Relaxed structures: KLaRu2O6

Biaxial strain was applied to KLaRu2O6 in the (001) plane. Positive strain is tensile. The atoms and the rest of the lattice relaxed, so that the only stress is the imposed one.

KLaRu2O6 (I-42m), spin-polarized, relaxed in PBEsol (VASP) (doubtful):
{"group": "I-42m", "cell": {"a": 5.486, "c": 7.875}, "sites": [["K", "2b", 0, 0, 0.5], ["La", "2a", 0, 0, 0], ["O", "4c", 0, 0.5, 0], ["O", "8i", 0.2025, 0.2025, 0.2364], ["Ru", "4d", 0, 0.5, 0.25]]}

KLaRu2O6 (I-42m), -1.5% biaxial strain in the (001) plane, spin-polarized, relaxed in r2SCAN (VASP):
{"group": "I-42m", "cell": {"a": 5.432, "c": 8.078}, "sites": [["K", "2b", 0, 0, 0.5], ["La", "2a", 0, 0, 0], ["O", "4c", 0, 0.5, 0], ["O", "8i", 0.1994, 0.1994, 0.2372], ["Ru", "4d", 0, 0.5, 0.25]]}

KLaRu2O6 (I-42m), -1.5% biaxial strain in the (001) plane, spin-polarized, relaxed in PBEsol (VASP):
{"group": "I-42m", "cell": {"a": 5.404, "c": 7.986}, "sites": [["K", "2b", 0, 0, 0.5], ["La", "2a", 0, 0, 0], ["O", "4c", 0, 0.5, 0], ["O", "8i", 0.1985, 0.1985, 0.238], ["Ru", "4d", 0, 0.5, 0.25]]}

KLaRu2O6 (I-42m), -0.75% biaxial strain in the (001) plane, spin-polarized, relaxed in r2SCAN (VASP):
{"group": "I-42m", "cell": {"a": 5.474, "c": 8.026}, "sites": [["K", "2b", 0, 0, 0.5], ["La", "2a", 0, 0, 0], ["O", "4c", 0, 0.5, 0], ["O", "8i", 0.2018, 0.2018, 0.2366], ["Ru", "4d", 0, 0.5, 0.25]]}

KLaRu2O6 (I-42m), -0.75% biaxial strain in the (001) plane, spin-polarized, relaxed in PBEsol (VASP):
{"group": "I-42m", "cell": {"a": 5.445, "c": 7.931}, "sites": [["K", "2b", 0, 0, 0.5], ["La", "2a", 0, 0, 0], ["O", "4c", 0, 0.5, 0], ["O", "8i", 0.2007, 0.2007, 0.2372], ["Ru", "4d", 0, 0.5, 0.25]]}

KLaRu2O6 (I-42m), +0.75% biaxial strain in the (001) plane, spin-polarized, relaxed in r2SCAN (VASP):
{"group": "I-42m", "cell": {"a": 5.556, "c": 7.937}, "sites": [["K", "2b", 0, 0, 0.5], ["La", "2a", 0, 0, 0], ["O", "4c", 0, 0.5, 0], ["O", "8i", 0.2057, 0.2057, 0.2354], ["Ru", "4d", 0, 0.5, 0.25]]}

KLaRu2O6 (I-42m), +0.75% biaxial strain in the (001) plane, spin-polarized, relaxed in PBEsol (VASP) (doubtful):
{"group": "I-42m", "cell": {"a": 5.527, "c": 7.736}, "sites": [["K", "2b", 0, 0, 0.5], ["La", "2a", 0, 0, 0], ["O", "4c", 0, 0.5, 0], ["O", "8i", 0.2011, 0.2011, 0.2358], ["Ru", "4d", 0, 0.5, 0.25]]}

KLaRu2O6 (I-42m), +1.5% biaxial strain in the (001) plane, spin-polarized, relaxed in r2SCAN (VASP):
{"group": "I-42m", "cell": {"a": 5.598, "c": 7.896}, "sites": [["K", "2b", 0, 0, 0.5], ["La", "2a", 0, 0, 0], ["O", "4c", 0, 0.5, 0], ["O", "8i", 0.2072, 0.2072, 0.2347], ["Ru", "4d", 0, 0.5, 0.25]]}

KLaRu2O6 (I-42m), +1.5% biaxial strain in the (001) plane, spin-polarized, relaxed in PBEsol (VASP) (doubtful):
{"group": "I-42m", "cell": {"a": 5.568, "c": 7.664}, "sites": [["K", "2b", 0, 0, 0.5], ["La", "2a", 0, 0, 0], ["O", "4c", 0, 0.5, 0], ["O", "8i", 0.2014, 0.2014, 0.2351], ["Ru", "4d", 0, 0.5, 0.25]]}

KLaRu2O6 (I-42m), +1.5% biaxial strain in the (001) plane, other dimensions held, spin-polarized, relaxed in r2SCAN (VASP):
{"group": "I-42m", "cell": {"a": 5.598, "c": 7.98}, "sites": [["K", "2b", 0, 0, 0.5], ["La", "2a", 0, 0, 0], ["O", "4c", 0, 0.5, 0], ["O", "8i", 0.206, 0.206, 0.2345], ["Ru", "4d", 0, 0.5, 0.25]]}

KLaRu2O6 (I-42m), +1.5% biaxial strain in the (001) plane, other dimensions held, spin-polarized, relaxed in PBEsol (VASP) (doubtful):
{"group": "I-42m", "cell": {"a": 5.568, "c": 7.875}, "sites": [["K", "2b", 0, 0, 0.5], ["La", "2a", 0, 0, 0], ["O", "4c", 0, 0.5, 0], ["O", "8i", 0.2039, 0.2039, 0.2345], ["Ru", "4d", 0, 0.5, 0.25]]}
